Magnetic moments of Er2Mn3Ge5 (Ibam)

The starting structure is that of Tb2Co3Ge5 (C2/c), with Tb replaced by Er, and Co replaced by Mn.

VASP relaxed the atoms and the lattice in PBE, with PBE PAW potentials (Mn_pv, Ge_d, Er_3), a 520 eV cutoff, Gaussian smearing of 0.1 eV and 5×5×5 k-points along the computed cell's own vectors. The spins are collinear and spin–orbit coupling is left out, so no moment has an orbital part. An atom's moment is the part within a sphere round it, so the atoms' moments needn't add up to the cell's. In a test, such moments on V to Ni lay typically 0.2 to 0.4 μB from measured ordered moments. In a test, a search of spin orders like the one below ended with antiparallel spins for three in four known antiferromagnets, and with parallel ones for seven in eight ferromagnets.

Computing times, on virtual CPUs of a shared Intel Xeon server
Method | k-points | Work | Runs | Total CPU time
PBE (VASP) | 5×5×5 | 1 cell of 20 atoms, relaxed | 6 | 12 h
A total includes any relaxation, mostly from another method's geometry, and further runs for band edges, spin states, other properties or references, whose cells and meshes can differ.

The 4f electrons of Er are frozen in the core, as in Er³⁺, so no computed moment includes theirs. By Hund's rules the free ion has 9 μB, from spin and orbit together, and a crystal's field can lower that. The PBE formation energy is against the pure elements, each relaxed by the same method, and has no fitted corrections. In a test on known compounds, such values lay typically 0.05 eV per atom from measured enthalpies, and over 0.18 in one case of ten. It doesn't show whether the crystal is stable against other compounds.

The crystal is orthorhombic, Ibam (No. 72), with a = 9.669 Å, b = 12.386 Å, c = 5.579 Å. These and the sites are of the conventional cell, and the computed one has 20 atoms.

Element | Site | Position | Spin moment in PBE, without the 4f electrons of Er (μB)
Mn | 8j | 0.0811, 0.3525, 0 | 1.45
Mn | 4a | 0, 0, 1/4 | −1.97
Ge | 4b | 0, 1/2, 1/4 | −0.06
Ge | 8j | 0.3123, 0.4136, 0 | 0.00
Ge | 8g | 0, 0.2070, 1/4 | −0.03
Er | 8j | 0.2652, 0.1435, 0 | −0.05

Property | Method and value
Net spin moment of the 20-atom cell, without the 4f electrons of Er | PBE gives 1.36 μB
Formation energy | PBE gives −0.418 eV/atom
Volume | PBE gives 16.70 Å³ per atom

In PBE the state given has antiparallel spins that don't cancel, and no gap or one of under 0.1 eV. Its spins started with sizes of 4 μB on Mn. The crystal was first relaxed from a start with parallel spins, and two other patterns of signs were then tried at that geometry. The lower lay 19 meV per atom of Mn below the first state, so it was relaxed in its turn and is the one given. The first had parallel spins, with a net moment of 6.30 μB for this cell. An order that wasn't tried may lie lower. The relaxation kept the symmetry of the atoms and their starting spins. Any distortions of under 0.02 Å were then averaged out. The crystal started in the space group C2/c and ended in Ibam. That change may belong to this one state at 0 K, and need not be seen in a sample.